Magnetic moments of Y2FeO4 (Pbca)

The starting structure is that of Pr2NiO4 (P42/ncm), with Ni replaced by Fe, and Pr replaced by Y.

Method
VASP relaxed the atoms and the lattice in PBE+U, with PBE PAW potentials (O, Fe_pv, Y_sv), a 520 eV cutoff, Gaussian smearing of 0.05 eV, U = 5.3 eV on Fe d and 4×4×2 k-points along the computed cell's own vectors. r2SCAN was run once at that geometry, with no U, from the same starting spins. The spins are collinear and spin–orbit coupling is left out, so no moment has an orbital part. An atom's moment is the part within a sphere round it, so the atoms' moments needn't add up to the cell's. In a test, such moments on V to Ni lay typically 0.2 to 0.4 μB from measured ordered moments. In a test, a search of spin orders like the one below ended with antiparallel spins for three in four known antiferromagnets, and with parallel ones for seven in eight ferromagnets.

Computing times, on virtual CPUs of a shared Intel Xeon server
Method | k-points | Work | Runs | Total CPU time
PBE+U (VASP) | 4×4×2 | 1 cell of 28 atoms, relaxed | 36 | 59 h
r2SCAN (VASP) | 4×4×2 | 1 cell of 28 atoms, fixed geometry | 1 | 1.8 h
A total includes any relaxation, mostly from another method's geometry, and further runs for band edges, spin states, other properties or references, whose cells and meshes can differ.

A machine-learned potential finds that the relaxed structure, once disturbed, distorts and gains about 49 meV per atom or more. The PBE+U formation energy is against the pure elements, each relaxed by the same method but with no U on Fe. It includes the fitted corrections of Wang et al. (2021) that the Materials Project uses: −0.687 eV for each O and −2.256 eV for each Fe. In a test on known compounds, such values lay typically 0.05 eV per atom from measured enthalpies, and over 0.18 in one case of ten. It doesn't show whether the crystal is stable against other compounds.

Structure
The crystal is orthorhombic (Pbca). Its 28-atom cell in POSCAR format:
Y2FeO4
1.0
5.8274 0 0
0 5.5588 0
0 0 11.4621
O Fe Y
16 4 8
Direct
0.4361 0.0651 0.7078
0.5639 0.0651 0.2078
0.9361 0.4349 0.2922
0.0639 0.4349 0.7922
0.9361 0.9349 0.7078
0.4361 0.5651 0.2922
0.5639 0.5651 0.7922
0.0639 0.9349 0.2078
0.2062 0.8807 0.9348
0.7938 0.8807 0.4348
0.2938 0.1193 0.4348
0.7062 0.6193 0.0652
0.2062 0.3807 0.0652
0.7062 0.1193 0.9348
0.7938 0.3807 0.5652
0.2938 0.6193 0.5652
0.25 0.75 0.75
0.75 0.75 0.25
0.25 0.25 0.25
0.75 0.25 0.75
0.3432 0.7472 0.1053
0.6568 0.7472 0.6053
0.1568 0.2528 0.6053
0.8432 0.7528 0.8947
0.3432 0.2472 0.8947
0.8432 0.2528 0.1053
0.6568 0.2472 0.3947
0.1568 0.7528 0.3947

Spin moments in μB, in the same order of atoms:
PBE+U: 0.00 0.00 0.00 0.00 0.00 0.00 0.00 0.00 0.02 0.02 −0.02 0.02 −0.02 −0.02 −0.02 0.02 3.71 3.71 −3.71 −3.71 0.00 0.00 0.00 0.00 0.00 0.00 0.00 0.00
r2SCAN: 0.00 0.00 0.00 0.00 0.00 0.00 0.00 0.00 0.04 0.04 −0.04 0.04 −0.04 −0.04 −0.04 0.04 3.57 3.57 −3.57 −3.57 0.00 0.00 0.00 0.00 0.00 0.00 0.00 0.00

Results
Net spin moment of the 28-atom cell: PBE+U gives 0.00 μB, r2SCAN gives 0.00 μB
Formation energy: PBE+U gives −3.235 eV/atom
Volume: PBE+U gives 13.26 Å³ per atom

In PBE+U the state given has antiparallel spins that cancel, and a gap at the computed k-points. Its spins started with sizes of 5 μB on Fe. The crystal was first relaxed from a start with parallel spins, and two other patterns of signs were then tried at that geometry. The lower lay 42 meV per atom of Fe below the first state, so it was relaxed in its turn and is the one given. The first had parallel spins, with a net moment of 16.00 μB for this cell. An order that wasn't tried may lie lower. The relaxation kept the symmetry of the atoms and their starting spins. Any distortions of under 0.02 Å were then averaged out. The crystal started in the space group P42/ncm and ended in Pbca. That change may belong to this one state at 0 K, and need not be seen in a sample.